Crystal record: Mg4La3Sc (P4/mmm)

The starting structure is a calculated one from the Alexandria database (agm005995078).

Structure relaxed by r2SCAN in the program VASP. Also run on that structure: the hybrid HSE12s (VASP). Relaxed separately: PBEsol (VASP) and the hybrid HSE06 (VASP).

Computing times, on virtual CPUs of a shared Intel Xeon server
Method | k-points | One run
r2SCAN (VASP) | 9×9×2 | 3 min on 4 CPUs
PBEsol (VASP) | 9×9×2 | 2.4 min on 2 CPUs
MS-B86bl (VASP) | 9×9×2 | 46 min on 1 CPU
HSE12s (VASP) | 8×8×2 | 8.1 min on 16 CPUs
HSE06 (VASP) | 8×8×2 | 11 min on 16 CPUs
One run is the wall time to compute the 8-atom cell from scratch, at fixed geometry with those k-points, plus any analysis of its bands, orbitals and charges, which differs between methods. HSE12s (VASP) takes its exact exchange from every second k-point along each axis. HSE06 (VASP) takes its exact exchange from every second k-point along each axis.

HSE12s tends to make a metal's bands too wide and its moments too large, so a GGA is often nearer to measurement. HSE06 tends to make a metal's bands too wide and its moments too large, so a GGA is often nearer to measurement. HSE12s is a refit of the screened hybrid HSE06, with more exact exchange of half the range. The density of states is a broadened average over interpolated bands, and can be 20% or more from the value at the Fermi level itself. The k-mesh alone can make changes of about 3% in the density of states, so its trend here is hardly resolved.

The crystal is tetragonal, P4/mmm (No. 123), with a = 3.839 Å, c = 15.891 Å. Its sites are Mg 2h (1/2, 1/2, 0.1302), 2h (1/2, 1/2, 0.3972); Sc 1b (0, 0, 1/2); La 1a (0, 0, 0), 2g (0, 0, 0.2621).

Property | Method and value
Formation energy (eV/atom) | r2SCAN gives −0.092, PBEsol gives −0.062, HSE06 gives −0.124
Bulk modulus (GPa) | PBEsol gives 39
Density of states within 0.4 eV of E_F (states/eV per atom) | r2SCAN gives 1.02, PBEsol gives 1.03, HSE12s gives 0.90, HSE06 gives 0.83
Shear modulus (GPa) | PBEsol gives 21

r2SCAN in the program GPAW has no result, as it didn't converge within the allowed steps. PBEsol in the program GPAW has no result, as it didn't converge within the allowed steps.

At 0 K, PBEsol finds no imaginary vibration at the zone centre.